Relaxed structures: TiAlN2

In TiAlN2, one Al atom in 8 was replaced by Zn or Ga. All runs used one cell of 32 atoms, in which the atoms and the lattice relaxed.

TiAlN2 (I-42d), relaxed in HSE06 (our DFT code):
{"group": "I-42d", "cell": {"a": 4.498, "c": 8.851}, "sites": [["Al", "4a", 0, 0, 0], ["N", "8d", 0.2354, 0.25, 0.125], ["Ti", "4b", 0, 0, 0.5]]}

TiAlN2 (I-42d), relaxed in HISS+SOC (our DFT code):
{"group": "I-42d", "cell": {"a": 4.479, "c": 8.838}, "sites": [["Al", "4a", 0, 0, 0], ["N", "8d", 0.2351, 0.25, 0.125], ["Ti", "4b", 0, 0, 0.5]]}

Zn substituting for Al in TiAlN2 (I-42d), 1 in 8, relaxed in r2SCAN (our DFT code):
{"group": "I-4", "cell": {"a": 6.393, "c": 17.825}, "sites": [["Al", "2a", 0, 0, 0], ["Al", "2b", 0, 0, 0.5], ["Al", "2c", 0, 0.5, 0.25], ["Al", "8g", 0.2465, 0.7469, 0.1238], ["N", "8g", 0.0062, 0.2412, 0.8168], ["N", "8g", 0.0068, 0.7588, 0.0618], ["N", "8g", 0.0086, 0.2574, 0.3116], ["N", "8g", 0.0103, 0.7589, 0.5632], ["Ti", "4e", 0, 0, 0.2484], ["Ti", "4f", 0, 0.5, 0.0006], ["Ti", "8g", 0.2481, 0.7515, 0.3773], ["Zn", "2d", 0, 0.5, 0.75]]}

Zn substituting for Al in TiAlN2 (I-42d), 1 in 8, relaxed in PBEsol (our DFT code):
{"group": "I-4", "cell": {"a": 6.383, "c": 17.729}, "sites": [["Al", "2a", 0, 0, 0], ["Al", "2b", 0, 0, 0.5], ["Al", "2c", 0, 0.5, 0.25], ["Al", "8g", 0.246, 0.7468, 0.124], ["N", "8g", 0.0046, 0.7562, 0.0617], ["N", "8g", 0.0059, 0.2412, 0.8163], ["N", "8g", 0.0063, 0.2565, 0.312], ["N", "8g", 0.0096, 0.7581, 0.5631], ["Ti", "4e", 0, 0, 0.2491], ["Ti", "4f", 0, 0.5, 0.5003], ["Ti", "8g", 0.2486, 0.2504, 0.6234], ["Zn", "2d", 0, 0.5, 0.75]]}

Zn substituting for Al in TiAlN2 (I-42d), 1 in 8, relaxed in HSE06 (our DFT code) (doubtful: the cells may differ in a second way, such as a distortion that only some of them made, so their differences needn't come from the stated change):
{"group": "I-4", "cell": {"a": 6.372, "c": 17.825}, "sites": [["Al", "2a", 0, 0, 0], ["Al", "2b", 0, 0, 0.5], ["Al", "2c", 0, 0.5, 0.25], ["Al", "8g", 0.2483, 0.2508, 0.3766], ["N", "8g", 0.0009, 0.2401, 0.8178], ["N", "8g", 0.0048, 0.7537, 0.563], ["N", "8g", 0.01, 0.7634, 0.0624], ["N", "8g", 0.0115, 0.254, 0.3101], ["Ti", "4e", 0, 0, 0.2456], ["Ti", "4f", 0, 0.5, 0.0051], ["Ti", "8g", 0.2378, 0.7505, 0.3788], ["Zn", "2d", 0, 0.5, 0.75]]}

Zn substituting for Al in TiAlN2 (I-42d), 1 in 8, relaxed in HISS+SOC (our DFT code) (doubtful: the cells may differ in a second way, such as a distortion that only some of them made, so their differences needn't come from the stated change):
{"group": "I-4", "cell": {"a": 6.355, "c": 17.788}, "sites": [["Al", "2a", 0, 0, 0], ["Al", "2b", 0, 0, 0.5], ["Al", "2c", 0, 0.5, 0.25], ["Al", "8g", 0.2496, 0.7499, 0.6233], ["N", "8g", 0.0001, 0.2394, 0.8173], ["N", "8g", 0.0041, 0.753, 0.5631], ["N", "8g", 0.0128, 0.767, 0.0628], ["N", "8g", 0.0138, 0.2532, 0.3093], ["Ti", "4e", 0, 0, 0.2448], ["Ti", "4f", 0, 0.5, 0.0083], ["Ti", "8g", 0.2323, 0.7509, 0.3801], ["Zn", "2d", 0, 0.5, 0.75]]}

Zn substituting for Al in TiAlN2 (I-42d), 1 in 8, relaxed in LDA (CP2K):
{"group": "I-4", "cell": {"a": 6.33, "c": 17.574}, "sites": [["Al", "2a", 0, 0, 0], ["Al", "2b", 0, 0, 0.5], ["Al", "2c", 0, 0.5, 0.25], ["Al", "8g", 0.2458, 0.7467, 0.124], ["N", "8g", 0.0047, 0.7563, 0.0616], ["N", "8g", 0.0063, 0.2571, 0.3121], ["N", "8g", 0.0064, 0.2412, 0.8163], ["N", "8g", 0.0103, 0.7586, 0.5631], ["Ti", "4e", 0, 0, 0.2494], ["Ti", "4f", 0, 0.5, 0.5005], ["Ti", "8g", 0.2483, 0.2508, 0.6234], ["Zn", "2d", 0, 0.5, 0.75]]}

Ga substituting for Al in TiAlN2 (I-42d), 1 in 8, relaxed in r2SCAN (our DFT code):
{"group": "I-4", "cell": {"a": 6.403, "c": 17.746}, "sites": [["Al", "2a", 0, 0, 0], ["Al", "2b", 0, 0, 0.5], ["Al", "2c", 0, 0.5, 0.25], ["Al", "8g", 0.2479, 0.2512, 0.3761], ["Ga", "2d", 0, 0.5, 0.75], ["N", "8g", 0.0077, 0.2514, 0.8144], ["N", "8g", 0.0087, 0.7587, 0.5628], ["N", "8g", 0.0089, 0.76, 0.0623], ["N", "8g", 0.0092, 0.2577, 0.3118], ["Ti", "4e", 0, 0, 0.2495], ["Ti", "4f", 0, 0.5, 0.0007], ["Ti", "8g", 0.2466, 0.7504, 0.3769]]}

Ga substituting for Al in TiAlN2 (I-42d), 1 in 8, relaxed in PBEsol (our DFT code):
{"group": "I-4", "cell": {"a": 6.392, "c": 17.668}, "sites": [["Al", "2a", 0, 0, 0], ["Al", "2b", 0, 0, 0.5], ["Al", "2c", 0, 0.5, 0.25], ["Al", "8g", 0.2477, 0.2516, 0.3759], ["Ga", "2d", 0, 0.5, 0.75], ["N", "8g", 0.0068, 0.7573, 0.0621], ["N", "8g", 0.007, 0.2568, 0.3122], ["N", "8g", 0.0072, 0.2506, 0.8142], ["N", "8g", 0.0076, 0.7577, 0.5628], ["Ti", "4e", 0, 0, 0.2499], ["Ti", "4f", 0, 0.5, 0.5002], ["Ti", "8g", 0.2484, 0.75, 0.3762]]}

Ga substituting for Al in TiAlN2 (I-42d), 1 in 8, relaxed in HSE06 (our DFT code) (doubtful: the cells may differ in a second way, such as a distortion that only some of them made, so their differences needn't come from the stated change):
{"group": "I-4", "cell": {"a": 6.387, "c": 17.785}, "sites": [["Al", "2a", 0, 0, 0], ["Al", "2b", 0, 0, 0.5], ["Al", "2c", 0, 0.5, 0.25], ["Al", "8g", 0.2478, 0.2479, 0.377], ["Ga", "2d", 0, 0.5, 0.75], ["N", "8g", 0.0024, 0.7526, 0.5628], ["N", "8g", 0.0033, 0.2502, 0.8148], ["N", "8g", 0.013, 0.2511, 0.3088], ["N", "8g", 0.0134, 0.7694, 0.0636], ["Ti", "4e", 0, 0, 0.2446], ["Ti", "4f", 0, 0.5, 0.0097], ["Ti", "8g", 0.229, 0.7516, 0.3802]]}

Ga substituting for Al in TiAlN2 (I-42d), 1 in 8, relaxed in HISS+SOC (our DFT code) (doubtful: the cells may differ in a second way, such as a distortion that only some of them made, so their differences needn't come from the stated change):
{"group": "I-4", "cell": {"a": 6.37, "c": 17.779}, "sites": [["Al", "2a", 0, 0, 0], ["Al", "2b", 0, 0, 0.5], ["Al", "2c", 0, 0.5, 0.25], ["Al", "8g", 0.2469, 0.7508, 0.6229], ["Ga", "2d", 0, 0.5, 0.75], ["N", "8g", 0.0027, 0.753, 0.5629], ["N", "8g", 0.0048, 0.2493, 0.8137], ["N", "8g", 0.0149, 0.2506, 0.308], ["N", "8g", 0.0158, 0.7717, 0.0638], ["Ti", "4e", 0, 0, 0.2445], ["Ti", "4f", 0, 0.5, 0.0125], ["Ti", "8g", 0.2242, 0.7516, 0.3815]]}

Ga substituting for Al in TiAlN2 (I-42d), 1 in 8, relaxed in LDA (CP2K):
{"group": "I-4", "cell": {"a": 6.341, "c": 17.512}, "sites": [["Al", "2a", 0, 0, 0], ["Al", "2b", 0, 0, 0.5], ["Al", "2c", 0, 0.5, 0.25], ["Al", "8g", 0.2474, 0.2519, 0.376], ["Ga", "2d", 0, 0.5, 0.75], ["N", "8g", 0.0071, 0.7575, 0.062], ["N", "8g", 0.0073, 0.2572, 0.3122], ["N", "8g", 0.0075, 0.25, 0.8145], ["N", "8g", 0.0082, 0.7582, 0.5628], ["Ti", "4e", 0, 0, 0.25], ["Ti", "4f", 0, 0.5, 0.5003], ["Ti", "8g", 0.2483, 0.75, 0.3764]]}
